NaMnSnO4 (Cmcm)

The starting structure is that of LiVSiO4 (Cmcm), with V replaced by Mn, Si replaced by Sn, and Li replaced by Na.

Method
VASP relaxed the atoms and the lattice in PBE+U, with PBE PAW potentials (O, Na_pv, Mn_pv, Sn_d), a 520 eV cutoff, Gaussian smearing of 0.05 eV, U = 3.9 eV on Mn d and 5×5×3 k-points along the computed cell's own vectors. r2SCAN was run once at that geometry, with no U, from the same starting spins. The spins are collinear and spin–orbit coupling is left out, so no moment has an orbital part. An atom's moment is the part within a sphere round it, so the atoms' moments needn't add up to the cell's. In a test, such moments on V to Ni lay typically 0.2 to 0.4 μB from measured ordered moments. In a test, a search of spin orders like the one below ended with antiparallel spins for three in four known antiferromagnets, and with parallel ones for seven in eight ferromagnets.

Computing times, on virtual CPUs of a shared Intel Xeon server
Method | k-points | Work | Runs | Total CPU time
PBE+U (VASP) | 5×5×3 | 1 cell of 14 atoms, relaxed | 7 | 2.8 h
r2SCAN (VASP) | 5×5×3 | 1 cell of 14 atoms, fixed geometry | 1 | 22 min
A total includes any relaxation, mostly from another method's geometry, and further runs for band edges, spin states, other properties or references, whose cells and meshes can differ.

A machine-learned potential finds that the relaxed structure, once disturbed, distorts and gains about 82 meV per atom or more. In a metal, r2SCAN tends to overstate moments. The PBE+U formation energy is against the pure elements, each relaxed by the same method but with no U on Mn. It includes the fitted corrections of Wang et al. (2021) that the Materials Project uses: −0.687 eV for each O and −1.668 eV for each Mn. In a test on known compounds, such values lay typically 0.05 eV per atom from measured enthalpies, and over 0.18 in one case of ten. It doesn't show whether the crystal is stable against other compounds.

Structure
The crystal is orthorhombic, Cmcm (No. 63), with a = 5.822 Å, b = 9.278 Å, c = 6.824 Å. These and the sites are of the conventional cell, and the computed one has 14 atoms.

Element | Site | Position | Spin moment in PBE+U (μB) | Spin moment in r2SCAN (μB)
O | 8g | 0.2405, 0.0228, 1/4 | −0.01 | 0.02
O | 8f | 0, 0.2034, 0.5236 | −0.02 | 0.01
Na | 4c | 0, 0.3287, 1/4 | 0.00 | 0.00
Mn | 4a | 0, 0, 0 | 3.90 | 3.77
Sn | 4c | 0, 0.6657, 1/4 | 0.03 | 0.03

Results
Property | Method and value
Net spin moment of the 14-atom cell | PBE+U gives 8.00 μB, r2SCAN gives 8.00 μB
Formation energy | PBE+U gives −1.868 eV/atom
Volume | PBE+U gives 13.17 Å³ per atom

In PBE+U the state given has parallel spins, and no gap or one of under 0.1 eV. Its spins started with sizes of 5 μB on Mn. The crystal was first relaxed from a start with parallel spins, and two other patterns of signs were then tried at that geometry. The first state is the one given. The nearest other had antiparallel spins that cancel, and lay within 1 meV per atom of Mn of it, above or below. So small a difference leaves the true order open. The relaxation kept the symmetry of the atoms and their starting spins. Any distortions of under 0.02 Å were then averaged out.